Relaxed structures: BiSeI

The amount of As in BiSeI was varied, by putting it in place of one Se atom in cells of 24 and 12 atoms. In each cell the atoms and the lattice relaxed.

BiSeI (Pnma), relaxed in optB86b-vdW (VASP):
{"group": "Pnma", "cell": {"a": 8.728, "b": 4.225, "c": 10.647}, "sites": [["Bi", "4c", 0.1312, 0.75, 0.8719], ["I", "4c", 0.0159, 0.75, 0.3276], ["Se", "4c", 0.1709, 0.25, 0.052]]}

As substituting for Se in BiSeI (Pnma), 12.5% As, relaxed in PBE+D3(BJ) (GPAW):
24
Lattice="0 -8.3971 0 8.6664 0 0.0388 0.0557 4.1986 10.4634" pbc="T T T"
As 1.535 -7.347 0.576
Se 1.448 -3.149 0.563
Bi 7.53 -7.347 1.327
Bi 7.453 -3.149 1.359
I 4.408 -5.231 1.815
I 4.408 -1.067 1.815
I 0.173 -5.245 3.392
I 0.173 -1.053 3.392
Bi 3.178 -3.149 3.955
Bi 3.183 1.05 3.958
Se 5.835 -3.149 4.68
Se 5.844 1.05 4.68
Se 2.896 -5.254 5.871
Se 2.896 -1.044 5.871
Bi 5.565 -5.254 6.607
Bi 5.565 -1.044 6.607
I 8.563 -3.149 7.026
I 8.5 1.05 6.955
I 4.288 -3.149 8.731
I 4.308 1.05 8.735
Bi 1.224 -1.061 9.15
Bi 1.224 3.16 9.15
Se 7.233 -1.037 9.904
Se 7.233 3.136 9.904

As substituting for Se in BiSeI (Pnma), 12.5% As, relaxed in LDA (CP2K):
24
Lattice="0 -8.3289 0 8.6089 0 0.0473 0.0659 4.1644 10.4093" pbc="T T T"
As 1.539 -7.288 0.547
Se 1.455 -3.123 0.543
Bi 7.514 -7.288 1.331
Bi 7.434 -3.123 1.358
I 4.372 -5.192 1.802
I 4.372 -1.055 1.802
I 0.179 -5.202 3.385
I 0.179 -1.045 3.385
Bi 3.181 -3.123 3.945
Bi 3.185 1.041 3.949
Se 5.813 -3.123 4.67
Se 5.82 1.041 4.672
Se 2.869 -5.21 5.841
Se 2.869 -1.037 5.841
Bi 5.51 -5.211 6.574
Bi 5.51 -1.035 6.574
I 8.451 1.041 6.91
I 8.515 -3.123 6.981
I 4.272 -3.123 8.706
I 4.297 1.041 8.712
Bi 1.198 -1.057 9.101
Bi 1.198 3.139 9.101
Se 7.181 -1.032 9.876
Se 7.181 3.114 9.876

As substituting for Se in BiSeI (Pnma), 25% As, relaxed in PBE+D3(BJ) (GPAW):
12
Lattice="0 -4.1846 0 -8.8231 0 -0.336 -0.4342 0 -10.3652" pbc="T T T"
As -7.662 -3.138 -10.273
Bi -1.537 -3.138 -9.139
I -4.83 -1.046 -8.681
I -8.824 -1.046 -7.49
Bi -5.87 -3.138 -6.475
Se -3.183 -3.138 -5.913
Se -6.041 -1.046 -4.527
Bi -3.294 -1.046 -3.948
I -0.426 -3.138 -3.66
I -4.457 -3.138 -1.798
Bi -7.805 -1.046 -1.683
Se -1.615 -1.046 -0.62

As substituting for Se in BiSeI (Pnma), 25% As, relaxed in optB86b-vdW (VASP):
12
Lattice="0 -4.2073 0 -8.9075 0 -0.3276 -0.4239 0 -10.4847" pbc="T T T"
As -7.727 -3.155 -10.396
Bi -1.515 -3.155 -9.241
I -4.848 -1.052 -8.762
I -8.885 -1.052 -7.575
Bi -5.888 -3.155 -6.547
Se -3.199 -3.155 -5.961
Se -6.096 -1.052 -4.593
Bi -3.35 -1.052 -3.99
I -0.441 -3.155 -3.683
I -4.507 -3.155 -1.831
Bi -7.903 -1.052 -1.69
Se -1.629 -1.052 -0.606

As substituting for Se in BiSeI (Pnma), 25% As, relaxed in LDA (CP2K):
12
Lattice="0 -4.1542 0 -8.7705 0 -0.3259 -0.4224 0 -10.2955" pbc="T T T"
As -7.606 -3.116 -10.227
Bi -1.486 -3.116 -9.068
I -4.8 -1.039 -8.63
I -8.752 -1.039 -7.426
Bi -5.806 -3.116 -6.425
Se -3.143 -3.116 -5.859
Se -6.006 -1.039 -4.497
Bi -3.296 -1.039 -3.919
I -0.407 -3.116 -3.658
I -4.429 -3.116 -1.764
Bi -7.799 -1.039 -1.666
Se -1.627 -1.039 -0.588
